Relaxed structures: In3GaP4

In In3GaP4, a fraction x of the P atoms was replaced by As. Every composition used one cell of 8 atoms with 4 of these sites, and the atoms and the lattice relaxed.

In3GaP4 (Amm2), relaxed in PBE+D3(BJ) (VASP):
{"group": "Amm2", "cell": {"a": 4.085, "b": 8.179, "c": 11.579}, "sites": [["Ga", "2b", 0.5, 0, 0.0001], ["In", "2b", 0.5, 0, 0.5009], ["In", "4d", 0, 0.249, 0.7499], ["P", "2a", 0, 0, 0.375], ["P", "2a", 0, 0, 0.8851], ["P", "4e", 0.5, 0.239, 0.1195]]}

In3GaAsP3 (Pm), relaxed in PBE+D3(BJ) (VASP):
{"group": "Pm", "cell": {"a": 7.149, "b": 4.12, "c": 7.167, "beta": 109.47}, "sites": [["As", "1b", 0.88, 0.5, 0.6416], ["Ga", "1b", 0.0033, 0.5, 0.0073], ["In", "1a", 0.0032, 0, 0.4935], ["In", "1a", 0.5002, 0, 0.0009], ["In", "1b", 0.4937, 0.5, 0.4962], ["P", "1a", 0.3759, 0, 0.6261], ["P", "1a", 0.8845, 0, 0.1146], ["P", "1b", 0.3592, 0.5, 0.1198]]}

In3GaAs2P2 (Amm2), relaxed in PBEsol (our DFT code):
{"group": "Amm2", "cell": {"a": 4.157, "b": 8.293, "c": 11.763}, "sites": [["As", "2a", 0, 0, 0.3754], ["As", "2a", 0, 0, 0.8847], ["Ga", "2b", 0.5, 0, 0.004], ["In", "2b", 0.5, 0, 0.505], ["In", "4d", 0, 0.2494, 0.7456], ["P", "4e", 0.5, 0.2389, 0.1199]]}

In3GaAs2P2 (Amm2), relaxed in PBE+D3(BJ) (VASP):
{"group": "Amm2", "cell": {"a": 4.17, "b": 8.318, "c": 11.804}, "sites": [["As", "2a", 0, 0, 0.3755], ["As", "2a", 0, 0, 0.8847], ["Ga", "2b", 0.5, 0, 0.0041], ["In", "2b", 0.5, 0, 0.5053], ["In", "4d", 0, 0.2494, 0.7453], ["P", "4e", 0.5, 0.2388, 0.1199]]}

In3GaAs2P2 (Amm2), relaxed in r2SCAN (our DFT code):
{"group": "Amm2", "cell": {"a": 4.171, "b": 8.325, "c": 11.812}, "sites": [["As", "2a", 0, 0, 0.3754], ["As", "2a", 0, 0, 0.8848], ["Ga", "2b", 0.5, 0, 0.0041], ["In", "2b", 0.5, 0, 0.5046], ["In", "4d", 0, 0.2496, 0.7458], ["P", "4e", 0.5, 0.2389, 0.1198]]}

In3GaAs2P2 (Amm2), relaxed in PBE (CP2K):
{"group": "Amm2", "cell": {"a": 4.232, "b": 8.442, "c": 11.993}, "sites": [["As", "2a", 0, 0, 0.3754], ["As", "2a", 0, 0, 0.8845], ["Ga", "2b", 0.5, 0, 0.0044], ["In", "2b", 0.5, 0, 0.5049], ["In", "4d", 0, 0.2495, 0.7454], ["P", "4e", 0.5, 0.2392, 0.12]]}

In3GaAs3P (Amm2), relaxed in PBEsol (our DFT code):
{"group": "Amm2", "cell": {"a": 4.18, "b": 8.404, "c": 11.877}, "sites": [["As", "2a", 0, 0, 0.3741], ["As", "4e", 0.5, 0.2391, 0.1197], ["Ga", "2b", 0.5, 0, 0.9958], ["In", "2b", 0.5, 0, 0.5015], ["In", "4d", 0, 0.2441, 0.7523], ["P", "2a", 0, 0, 0.8846]]}

In3GaAs3P (Amm2), relaxed in PBE+D3(BJ) (VASP):
{"group": "Amm2", "cell": {"a": 4.194, "b": 8.437, "c": 11.922}, "sites": [["As", "2a", 0, 0, 0.3739], ["As", "4e", 0.5, 0.239, 0.1197], ["Ga", "2b", 0.5, 0, 0.9956], ["In", "2b", 0.5, 0, 0.5015], ["In", "4d", 0, 0.2436, 0.7524], ["P", "2a", 0, 0, 0.8847]]}

In3GaAs4 (Amm2), relaxed in PBEsol (our DFT code):
{"group": "Amm2", "cell": {"a": 4.226, "b": 8.467, "c": 11.98}, "sites": [["As", "2a", 0, 0, 0.3748], ["As", "2a", 0, 0, 0.8845], ["As", "4e", 0.5, 0.2398, 0.1198], ["Ga", "2b", 0.5, 0, 0.0001], ["In", "2b", 0.5, 0, 0.5009], ["In", "4d", 0, 0.2489, 0.75]]}

In3GaAs4 (Amm2), relaxed in PBE+D3(BJ) (VASP):
{"group": "Amm2", "cell": {"a": 4.243, "b": 8.502, "c": 12.032}, "sites": [["As", "2a", 0, 0, 0.3748], ["As", "2a", 0, 0, 0.8845], ["As", "4e", 0.5, 0.2397, 0.1198], ["Ga", "2b", 0.5, 0, 0], ["In", "2b", 0.5, 0, 0.5009], ["In", "4d", 0, 0.2488, 0.75]]}
